Relaxed structures: Cs2AuF4

Biaxial strain was applied to Cs2AuF4 in the (001) plane. Positive strain is tensile. Indices refer to the conventional cell of the ordered crystal (I4/mmm). The atoms and the rest of the lattice relaxed, so that the only stress is the imposed one.

Cs2AuF4 (I4/mmm), -1.2% biaxial strain in the (001) plane, relaxed in PBEsol (VASP):
{"group": "I4/mmm", "cell": {"a": 4.629, "c": 13.924}, "sites": [["Au", "2a", 0, 0, 0], ["Cs", "4e", 0, 0, 0.361], ["F", "4c", 0, 0.5, 0], ["F", "4e", 0, 0, 0.1505]]}

Cs2AuF4 (I4/mmm), +1.2% biaxial strain in the (001) plane, relaxed in PBEsol (VASP):
{"group": "I4/mmm", "cell": {"a": 4.741, "c": 13.68}, "sites": [["Au", "2a", 0, 0, 0], ["Cs", "4e", 0, 0, 0.3631], ["F", "4c", 0, 0.5, 0], ["F", "4e", 0, 0, 0.1501]]}

Cs2AuF4 (I4/mmm), +2.4% biaxial strain in the (001) plane, relaxed in PBEsol (VASP):
{"group": "I4/mmm", "cell": {"a": 4.798, "c": 13.587}, "sites": [["Au", "2a", 0, 0, 0], ["Cs", "4e", 0, 0, 0.3639], ["F", "4c", 0, 0.5, 0], ["F", "4e", 0, 0, 0.1502]]}

Cs2AuF4 (I4/mmm), +2.4% biaxial strain in the (001) plane, other dimensions held, relaxed in PBEsol (VASP):
{"group": "I4/mmm", "cell": {"a": 4.798, "c": 13.79}, "sites": [["Au", "2a", 0, 0, 0], ["Cs", "4e", 0, 0, 0.3644], ["F", "4c", 0, 0.5, 0], ["F", "4e", 0, 0, 0.1484]]}
